Relaxed structures: AuSn4

The outermost plane of Sn on both faces of a (001) film of AuSn4 was replaced by Pd, Sb or Bi. The film has 15 atoms in its cell. They relaxed, at the in-plane lattice that an earlier step gave it.

A (001) film of AuSn4, about 10 Å thick, with Pd for the outermost Sn, relaxed in PBEsol (VASP):
15
Lattice="6.7213 0.0022 0 -3.1322 5.6806 0 0 0 21.7226" pbc="T T F"
Pd -0.2 2.53 7.331
Pd 3.789 3.153 7.331
Au 0 0 7.828
Sn 4.399 1.109 8.677
Sn -0.81 4.574 8.677
Sn 0.821 1.784 9.804
Sn 2.768 3.899 9.804
Au -1.566 2.84 10.861
Sn 4.775 0.26 11.918
Sn -1.185 5.423 11.918
Sn 0.304 2.555 13.045
Sn 3.286 3.128 13.045
Au 0 0 13.894
Pd 4.689 1.522 14.392
Pd -1.1 4.161 14.392

A (001) film of AuSn4, about 10 Å thick, with Sb for the outermost Sn, relaxed in PBEsol (VASP):
15
Lattice="6.7213 0.0022 0 -3.1322 5.6806 0 0 0 21.7226" pbc="T T F"
Sb -0.049 2.473 6.569
Sb 3.638 3.21 6.569
Au 0 0 7.686
Sn 4.293 1.232 8.647
Sn -0.704 4.451 8.647
Sn 0.801 1.711 9.758
Sn 2.788 3.972 9.758
Au -1.566 2.84 10.861
Sn 4.847 0.238 11.965
Sn -1.257 5.445 11.965
Sn 0.256 2.71 13.076
Sn 3.333 2.973 13.076
Au 0 0 14.037
Sb 4.656 1.364 15.153
Sb -1.067 4.319 15.153

A (001) film of AuSn4, about 10 Å thick, with Bi for the outermost Sn, relaxed in PBEsol (VASP):
15
Lattice="6.7213 0.0022 0 -3.1322 5.6806 0 0 0 21.7226" pbc="T T F"
Bi 0.246 2.502 6.57
Bi 3.343 3.181 6.57
Au 0 0 7.799
Sn 4.303 1.213 8.641
Sn -0.714 4.47 8.641
Sn 0.804 1.751 9.803
Sn 2.785 3.932 9.803
Au -1.566 2.84 10.861
Sn 4.812 0.257 11.919
Sn -1.223 5.426 11.919
Sn 0.267 2.691 13.081
Sn 3.323 2.991 13.081
Au 0 0 13.924
Bi 4.475 1.13 15.152
Bi -0.885 4.553 15.152
